Relaxed structures: In4PAsSb2

In In4PAsSb2, every In atom was replaced by Al or Ga. Each began in the structure of In4PAsSb2, and the atoms and the lattice relaxed within its symmetry.

In4PAsSb2 (P3m1), relaxed in r2SCAN (our DFT code):
{"group": "P3m1", "cell": {"a": 4.432, "c": 14.611}, "sites": [["As", "1c", "2/3", "1/3", 0.178], ["In", "1a", 0, 0, 0.2348], ["In", "1a", 0, 0, 0.7695], ["In", "1c", "2/3", "1/3", 0.5026], ["In", "1c", "2/3", "1/3", 0.9958], ["P", "1a", 0, 0, 0.9453], ["Sb", "1a", 0, 0, 0.4293], ["Sb", "1c", "2/3", "1/3", 0.6957]]}

In4PAsSb2 (P3m1), relaxed in AM05 (VASP):
{"group": "P3m1", "cell": {"a": 4.427, "c": 14.538}, "sites": [["As", "1c", "2/3", "1/3", 0.1783], ["In", "1a", 0, 0, 0.2332], ["In", "1a", 0, 0, 0.7707], ["In", "1c", "2/3", "1/3", 0.5026], ["In", "1c", "2/3", "1/3", 0.995], ["P", "1a", 0, 0, 0.9463], ["Sb", "1a", 0, 0, 0.4289], ["Sb", "1c", "2/3", "1/3", 0.696]]}

In4PAsSb2 (P3m1), relaxed in r2SCAN+D3(BJ)-ATM (our DFT code):
{"group": "P3m1", "cell": {"a": 4.413, "c": 14.555}, "sites": [["As", "1c", "2/3", "1/3", 0.178], ["In", "1a", 0, 0, 0.2346], ["In", "1a", 0, 0, 0.7698], ["In", "1c", "2/3", "1/3", 0.5027], ["In", "1c", "2/3", "1/3", 0.9957], ["P", "1a", 0, 0, 0.9455], ["Sb", "1a", 0, 0, 0.4291], ["Sb", "1c", "2/3", "1/3", 0.6956]]}

In4PAsSb2 (P3m1), relaxed in HSE06 (VASP):
{"group": "P3m1", "cell": {"a": 4.426, "c": 14.582}, "sites": [["As", "1c", "2/3", "1/3", 0.1782], ["In", "1a", 0, 0, 0.235], ["In", "1a", 0, 0, 0.7692], ["In", "1c", "2/3", "1/3", 0.5025], ["In", "1c", "2/3", "1/3", 0.9957], ["P", "1a", 0, 0, 0.9451], ["Sb", "1a", 0, 0, 0.4296], ["Sb", "1c", "2/3", "1/3", 0.6957]]}

In4PAsSb2 (P3m1), relaxed in rev-vdW-DF2 (CP2K):
{"group": "P3m1", "cell": {"a": 4.486, "c": 14.77}, "sites": [["As", "1c", "2/3", "1/3", 0.1778], ["In", "1a", 0, 0, 0.2329], ["In", "1a", 0, 0, 0.7712], ["In", "1c", "2/3", "1/3", 0.5029], ["In", "1c", "2/3", "1/3", 0.9949], ["P", "1a", 0, 0, 0.9464], ["Sb", "1a", 0, 0, 0.4286], ["Sb", "1c", "2/3", "1/3", 0.6962]]}

Al4PAsSb2 (P3m1), relaxed in r2SCAN (our DFT code):
{"group": "P3m1", "cell": {"a": 4.142, "c": 13.682}, "sites": [["Al", "1a", 0, 0, 0.2331], ["Al", "1a", 0, 0, 0.7717], ["Al", "1c", "2/3", "1/3", 0.5023], ["Al", "1c", "2/3", "1/3", 0.9961], ["As", "1c", "2/3", "1/3", 0.1771], ["P", "1a", 0, 0, 0.946], ["Sb", "1a", 0, 0, 0.4282], ["Sb", "1c", "2/3", "1/3", 0.6966]]}

Al4PAsSb2 (P3m1), relaxed in AM05 (VASP):
{"group": "P3m1", "cell": {"a": 4.145, "c": 13.665}, "sites": [["Al", "1a", 0, 0, 0.2325], ["Al", "1a", 0, 0, 0.7723], ["Al", "1c", "2/3", "1/3", 0.5024], ["Al", "1c", "2/3", "1/3", 0.9954], ["As", "1c", "2/3", "1/3", 0.1768], ["P", "1a", 0, 0, 0.9467], ["Sb", "1a", 0, 0, 0.4279], ["Sb", "1c", "2/3", "1/3", 0.697]]}

Al4PAsSb2 (P3m1), relaxed in r2SCAN+D3(BJ)-ATM (our DFT code):
{"group": "P3m1", "cell": {"a": 4.126, "c": 13.633}, "sites": [["Al", "1a", 0, 0, 0.233], ["Al", "1a", 0, 0, 0.7718], ["Al", "1c", "2/3", "1/3", 0.5023], ["Al", "1c", "2/3", "1/3", 0.9961], ["As", "1c", "2/3", "1/3", 0.1771], ["P", "1a", 0, 0, 0.9462], ["Sb", "1a", 0, 0, 0.428], ["Sb", "1c", "2/3", "1/3", 0.6965]]}

Al4PAsSb2 (P3m1), relaxed in HSE06 (VASP):
{"group": "P3m1", "cell": {"a": 4.138, "c": 13.661}, "sites": [["Al", "1a", 0, 0, 0.2329], ["Al", "1a", 0, 0, 0.7719], ["Al", "1c", "2/3", "1/3", 0.5023], ["Al", "1c", "2/3", "1/3", 0.9959], ["As", "1c", "2/3", "1/3", 0.177], ["P", "1a", 0, 0, 0.9461], ["Sb", "1a", 0, 0, 0.4282], ["Sb", "1c", "2/3", "1/3", 0.6968]]}

Al4PAsSb2 (P3m1), relaxed in rev-vdW-DF2 (CP2K):
{"group": "P3m1", "cell": {"a": 4.172, "c": 13.788}, "sites": [["Al", "1a", 0, 0, 0.2331], ["Al", "1a", 0, 0, 0.7718], ["Al", "1c", "2/3", "1/3", 0.5024], ["Al", "1c", "2/3", "1/3", 0.9957], ["As", "1c", "2/3", "1/3", 0.1768], ["P", "1a", 0, 0, 0.9457], ["Sb", "1a", 0, 0, 0.4285], ["Sb", "1c", "2/3", "1/3", 0.697]]}

Ga4PAsSb2 (P3m1), relaxed in r2SCAN (our DFT code):
{"group": "P3m1", "cell": {"a": 4.128, "c": 13.601}, "sites": [["As", "1c", "2/3", "1/3", 0.1775], ["Ga", "1a", 0, 0, 0.2339], ["Ga", "1a", 0, 0, 0.7708], ["Ga", "1c", "2/3", "1/3", 0.5028], ["Ga", "1c", "2/3", "1/3", 0.9953], ["P", "1a", 0, 0, 0.9446], ["Sb", "1a", 0, 0, 0.4297], ["Sb", "1c", "2/3", "1/3", 0.6964]]}

Ga4PAsSb2 (P3m1), relaxed in AM05 (VASP):
{"group": "P3m1", "cell": {"a": 4.127, "c": 13.582}, "sites": [["As", "1c", "2/3", "1/3", 0.1776], ["Ga", "1a", 0, 0, 0.2332], ["Ga", "1a", 0, 0, 0.7713], ["Ga", "1c", "2/3", "1/3", 0.5029], ["Ga", "1c", "2/3", "1/3", 0.995], ["P", "1a", 0, 0, 0.9451], ["Sb", "1a", 0, 0, 0.4294], ["Sb", "1c", "2/3", "1/3", 0.6966]]}

Ga4PAsSb2 (P3m1), relaxed in r2SCAN+D3(BJ)-ATM (our DFT code):
{"group": "P3m1", "cell": {"a": 4.111, "c": 13.546}, "sites": [["As", "1c", "2/3", "1/3", 0.1775], ["Ga", "1a", 0, 0, 0.2339], ["Ga", "1a", 0, 0, 0.7708], ["Ga", "1c", "2/3", "1/3", 0.5029], ["Ga", "1c", "2/3", "1/3", 0.9951], ["P", "1a", 0, 0, 0.9448], ["Sb", "1a", 0, 0, 0.4296], ["Sb", "1c", "2/3", "1/3", 0.6964]]}

Ga4PAsSb2 (P3m1), relaxed in HSE06 (VASP):
{"group": "P3m1", "cell": {"a": 4.123, "c": 13.619}, "sites": [["As", "1c", "2/3", "1/3", 0.1779], ["Ga", "1a", 0, 0, 0.2355], ["Ga", "1a", 0, 0, 0.7689], ["Ga", "1c", "2/3", "1/3", 0.5024], ["Ga", "1c", "2/3", "1/3", 0.9963], ["P", "1a", 0, 0, 0.9436], ["Sb", "1a", 0, 0, 0.4303], ["Sb", "1c", "2/3", "1/3", 0.6961]]}

Ga4PAsSb2 (P3m1), held on the lattice of In4PAsSb2, relaxed in r2SCAN (our DFT code):
{"group": "P3m1", "cell": {"a": 4.433, "c": 14.611}, "sites": [["As", "1c", "2/3", "1/3", 0.1765], ["Ga", "1a", 0, 0, 0.2333], ["Ga", "1a", 0, 0, 0.7703], ["Ga", "1c", "2/3", "1/3", 0.5025], ["Ga", "1c", "2/3", "1/3", 0.9954], ["P", "1a", 0, 0, 0.9415], ["Sb", "1a", 0, 0, 0.4328], ["Sb", "1c", "2/3", "1/3", 0.6987]]}

Ga4PAsSb2 (P3m1), held on the lattice of In4PAsSb2, relaxed in AM05 (VASP):
{"group": "P3m1", "cell": {"a": 4.427, "c": 14.538}, "sites": [["As", "1c", "2/3", "1/3", 0.1766], ["Ga", "1a", 0, 0, 0.2333], ["Ga", "1a", 0, 0, 0.7703], ["Ga", "1c", "2/3", "1/3", 0.5026], ["Ga", "1c", "2/3", "1/3", 0.9949], ["P", "1a", 0, 0, 0.9416], ["Sb", "1a", 0, 0, 0.4328], ["Sb", "1c", "2/3", "1/3", 0.6987]]}

Ga4PAsSb2 (P3m1), held on the lattice of In4PAsSb2, relaxed in r2SCAN+D3(BJ)-ATM (our DFT code):
{"group": "P3m1", "cell": {"a": 4.413, "c": 14.555}, "sites": [["As", "1c", "2/3", "1/3", 0.1766], ["Ga", "1a", 0, 0, 0.2334], ["Ga", "1a", 0, 0, 0.7703], ["Ga", "1c", "2/3", "1/3", 0.5025], ["Ga", "1c", "2/3", "1/3", 0.9954], ["P", "1a", 0, 0, 0.9417], ["Sb", "1a", 0, 0, 0.4326], ["Sb", "1c", "2/3", "1/3", 0.6985]]}

Ga4PAsSb2 (P3m1), held on the lattice of In4PAsSb2, relaxed in HSE06 (VASP):
{"group": "P3m1", "cell": {"a": 4.427, "c": 14.586}, "sites": [["As", "1c", "2/3", "1/3", 0.1765], ["Ga", "1a", 0, 0, 0.236], ["Ga", "1a", 0, 0, 0.7681], ["Ga", "1c", "2/3", "1/3", 0.5023], ["Ga", "1c", "2/3", "1/3", 0.9958], ["P", "1a", 0, 0, 0.9406], ["Sb", "1a", 0, 0, 0.4333], ["Sb", "1c", "2/3", "1/3", 0.6984]]}
